Relaxed structures: AlAs

A uniaxial stress strained AlAs along [110]. Positive strain is tensile. The atoms and the rest of the lattice relaxed, so that the only stress is the imposed one.

AlAs (F-43m), relaxed in AM05 (Quantum ESPRESSO):
{"group": "F-43m", "cell": {"a": 5.689}, "sites": [["Al", "4a", 0, 0, 0], ["As", "4d", 0.25, 0.25, 0.75]]}

AlAs (F-43m), -1.2% uniaxial strain along [110], relaxed in PBEsol (GPAW):
{"group": "Imm2", "cell": {"a": 3.972, "b": 4.021, "c": 5.718}, "sites": [["Al", "2a", 0, 0, 0.0009], ["As", "2b", 0, 0.5, 0.2491]]}

AlAs (F-43m), -1.2% uniaxial strain along [110], relaxed in AM05 (Quantum ESPRESSO):
{"group": "Imm2", "cell": {"a": 3.975, "b": 4.024, "c": 5.721}, "sites": [["Al", "2a", 0, 0, 0.9991], ["As", "2b", 0, 0.5, 0.7509]]}

AlAs (F-43m), -1.2% uniaxial strain along [110], relaxed in r2SCAN (VASP):
{"group": "Imm2", "cell": {"a": 3.966, "b": 4.015, "c": 5.708}, "sites": [["Al", "2a", 0, 0, 0.9991], ["As", "2b", 0, 0.5, 0.7509]]}

AlAs (F-43m), -2.4% uniaxial strain along [110], relaxed in PBEsol (GPAW):
{"group": "Imm2", "cell": {"a": 3.923, "b": 4.023, "c": 5.75}, "sites": [["Al", "2a", 0, 0, 0.9981], ["As", "2b", 0, 0.5, 0.7519]]}

AlAs (F-43m), -2.4% uniaxial strain along [110], relaxed in AM05 (Quantum ESPRESSO):
{"group": "Imm2", "cell": {"a": 3.927, "b": 4.026, "c": 5.752}, "sites": [["Al", "2a", 0, 0, 0.0019], ["As", "2b", 0, 0.5, 0.2481]]}

AlAs (F-43m), -2.4% uniaxial strain along [110], relaxed in r2SCAN (VASP):
{"group": "Imm2", "cell": {"a": 3.917, "b": 4.015, "c": 5.739}, "sites": [["Al", "2a", 0, 0, 0.0018], ["As", "2b", 0, 0.5, 0.2482]]}

AlAs (F-43m), -3.6% uniaxial strain along [110], relaxed in PBEsol (GPAW):
{"group": "Imm2", "cell": {"a": 3.875, "b": 4.025, "c": 5.781}, "sites": [["Al", "2a", 0, 0, 0.0029], ["As", "2b", 0, 0.5, 0.2471]]}

AlAs (F-43m), -3.6% uniaxial strain along [110], relaxed in AM05 (Quantum ESPRESSO):
{"group": "Imm2", "cell": {"a": 3.878, "b": 4.028, "c": 5.783}, "sites": [["Al", "2a", 0, 0, 0.9972], ["As", "2b", 0, 0.5, 0.7528]]}

AlAs (F-43m), -3.6% uniaxial strain along [110], relaxed in r2SCAN (VASP):
{"group": "Imm2", "cell": {"a": 3.869, "b": 4.017, "c": 5.769}, "sites": [["Al", "2a", 0, 0, 0.0027], ["As", "2b", 0, 0.5, 0.2473]]}

AlAs (F-43m), -3.6% uniaxial strain along [110], other dimensions held, relaxed in PBEsol (GPAW):
{"group": "Imm2", "cell": {"a": 3.875, "b": 4.02, "c": 5.685}, "sites": [["Al", "2a", 0, 0, 0.003], ["As", "2b", 0, 0.5, 0.247]]}

AlAs (F-43m), -3.6% uniaxial strain along [110], other dimensions held, relaxed in AM05 (Quantum ESPRESSO):
{"group": "Imm2", "cell": {"a": 3.878, "b": 4.023, "c": 5.689}, "sites": [["Al", "2a", 0, 0, 0.0029], ["As", "2b", 0, 0.5, 0.2471]]}

AlAs (F-43m), -3.6% uniaxial strain along [110], other dimensions held, relaxed in r2SCAN (VASP):
{"group": "Imm2", "cell": {"a": 3.869, "b": 4.014, "c": 5.676}, "sites": [["Al", "2a", 0, 0, 0.0028], ["As", "2b", 0, 0.5, 0.2472]]}
